Relaxed structures: K2PtCl6

Films of K2PtCl6 with (110) faces were cut to different thicknesses. Each has the bulk's composition, and bare surfaces. The in-plane lattice was held at the bulk's, and all atoms relaxed.

The (110) surface of K2PtCl6 (Fm-3m), 3.4 Å film, relaxed in PBEsol (VASP):
9
Lattice="6.8671 0 0 0 9.7115 0 0 0 16.2748" pbc="T T F"
Cl 1.794 4.856 6.494
Cl 5.073 4.856 6.494
Cl 3.434 2.53 8.137
K 0 2.92 8.137
Pt 3.434 4.856 8.137
K 0 6.792 8.137
Cl 3.434 7.182 8.137
Cl 1.794 4.856 9.781
Cl 5.073 4.856 9.781

The (110) surface of K2PtCl6 (Fm-3m), 6.9 Å film, relaxed in PBEsol (VASP):
18
Lattice="6.8671 0 0 0 9.7115 0 0 0 19.7084" pbc="T T F"
Cl 1.771 4.856 6.631
Cl 5.097 4.856 6.631
Cl 3.434 2.539 8.219
Pt 3.434 4.856 8.232
Cl 3.434 7.173 8.219
K 0 2.703 8.335
K 0 7.009 8.335
Cl 1.611 0 9.792
Cl 5.256 0 9.792
Cl 1.822 4.856 9.916
Cl 5.045 4.856 9.916
K 3.434 2.153 11.374
K 3.434 7.559 11.374
Pt 0 0 11.476
Cl 0 2.317 11.49
Cl 0 7.395 11.49
Cl 1.663 0 13.078
Cl 5.204 0 13.078

The (110) surface of K2PtCl6 (Fm-3m), 10.3 Å film, relaxed in PBEsol (VASP):
27
Lattice="6.8671 0 0 0 9.7115 0 0 0 23.142" pbc="T T F"
Cl 1.768 4.856 6.572
Cl 5.099 4.856 6.572
Cl 3.434 2.536 8.193
Pt 3.434 4.856 8.17
Cl 3.434 7.175 8.193
K 0 2.703 8.308
K 0 7.009 8.308
Cl 1.807 4.856 9.835
Cl 5.06 4.856 9.835
Cl 1.622 0 9.916
Cl 5.245 0 9.916
Pt 0 0 11.571
Cl 0 2.314 11.571
K 3.434 2.42 11.571
K 3.434 7.291 11.571
Cl 0 7.398 11.571
Cl 1.622 0 13.226
Cl 5.245 0 13.226
Cl 1.807 4.856 13.307
Cl 5.06 4.856 13.307
K 0 2.703 14.834
K 0 7.009 14.834
Cl 3.434 2.536 14.949
Cl 3.434 7.175 14.949
Pt 3.434 4.856 14.972
Cl 1.768 4.856 16.57
Cl 5.099 4.856 16.57

The (110) surface of K2PtCl6 (Fm-3m), 13.7 Å film, relaxed in PBEsol (VASP):
36
Lattice="6.8671 0 0 0 9.7115 0 0 0 26.5756" pbc="T T F"
Cl 1.769 4.856 6.594
Cl 5.098 4.856 6.594
Cl 3.434 2.537 8.212
Pt 3.434 4.856 8.193
Cl 3.434 7.174 8.212
K 0 2.698 8.315
K 0 7.013 8.315
Cl 1.622 0 9.863
Cl 5.245 0 9.863
Cl 1.808 4.856 9.861
Cl 5.059 4.856 9.861
Pt 0 0 11.518
Cl 0 2.315 11.543
Cl 0 7.397 11.543
K 3.434 2.419 11.551
K 3.434 7.292 11.551
Cl 1.638 0 13.156
Cl 5.23 0 13.156
Cl 1.796 4.856 13.42
Cl 5.071 4.856 13.42
K 0 2.437 15.025
Cl 3.434 2.541 15.032
Cl 3.434 7.171 15.032
K 0 7.275 15.025
Pt 3.434 4.856 15.058
Cl 1.625 0 16.714
Cl 5.242 0 16.714
Cl 1.811 4.856 16.712
Cl 5.056 4.856 16.712
K 3.434 2.157 18.261
K 3.434 7.554 18.261
Pt 0 0 18.382
Cl 0 2.319 18.364
Cl 0 7.393 18.364
Cl 1.664 0 19.981
Cl 5.203 0 19.981
